Monoclinic Hf3Zr2S6Te4 from first principles

The starting structure is that of HfS2 (P-3m1), with 2/5 of the S replaced by Te and 2/5 of the Hf replaced by Zr in one ordered arrangement.

The geometry is from rVV10 (420 eV cutoff) under symmetry constraints. Single-point runs followed with the hybrid HSE06+D3(BJ). Values from r2SCAN+D3(BJ) follow a separate relaxation.

Computing times, on virtual CPUs of a shared Intel Xeon server
Method | k-points | One run
rVV10 | 8×3×8 | 2.7 min on 4 CPUs
r2SCAN+D3(BJ) | 8×3×8 | 1.8 min on 6 CPUs
HSE06+D3(BJ) | 8×3×8 | 4.5 min on 16 CPUs
One run is the wall time to compute the 15-atom cell from scratch, at fixed geometry with those k-points, plus any analysis of its bands, orbitals and charges, which differs between methods.

The formation energy's elemental references include the S8 molecule. HSE06+D3(BJ) tends to make a metal's bands too wide and its moments too large, so a GGA is often nearer to measurement. The density of states is a broadened average over interpolated bands, and can be 20% or more from the value at the Fermi level itself. The geometry comes from the rVV10 functional, which tends to make lattice constants too large, by up to about 3%.

The crystal is monoclinic (Cm). Its primitive cell in extended XYZ format, in Å:
15
Lattice="0 3.7678 0 -2.1626 0 9.1699 11.5982 -1.8839 -0.071" pbc="T T T"
S 6.091 0 5.427
S 8.865 1.884 -0.026
S 6.278 0 1.874
S -0.181 1.884 1.761
S 8.825 1.884 3.599
S 9.407 0 7.307
Zr 8.85 0 1.782
Zr 0.385 1.884 7.263
Te 3.39 1.884 7.684
Te 2.721 0 0.299
Te 3.379 1.884 3.335
Te 0.563 0 5.071
Hf 9.238 1.884 9.07
Hf 6.295 1.884 3.659
Hf 3.541 0 5.518

Formation energy (eV/atom): rVV10 gives −1.313, r2SCAN+D3(BJ) gives −1.512
Volume per atom (Å³): rVV10 gives 26.68, r2SCAN+D3(BJ) gives 26.29
Density of states within 0.4 eV of E_F (states/eV per atom): rVV10 gives 0.24, HSE06+D3(BJ) gives 0.16, r2SCAN+D3(BJ) gives 0.20

It has no band gap in rVV10, and the states at the Fermi level are mainly Zr d and Hf d. It has none in HSE06+D3(BJ) either.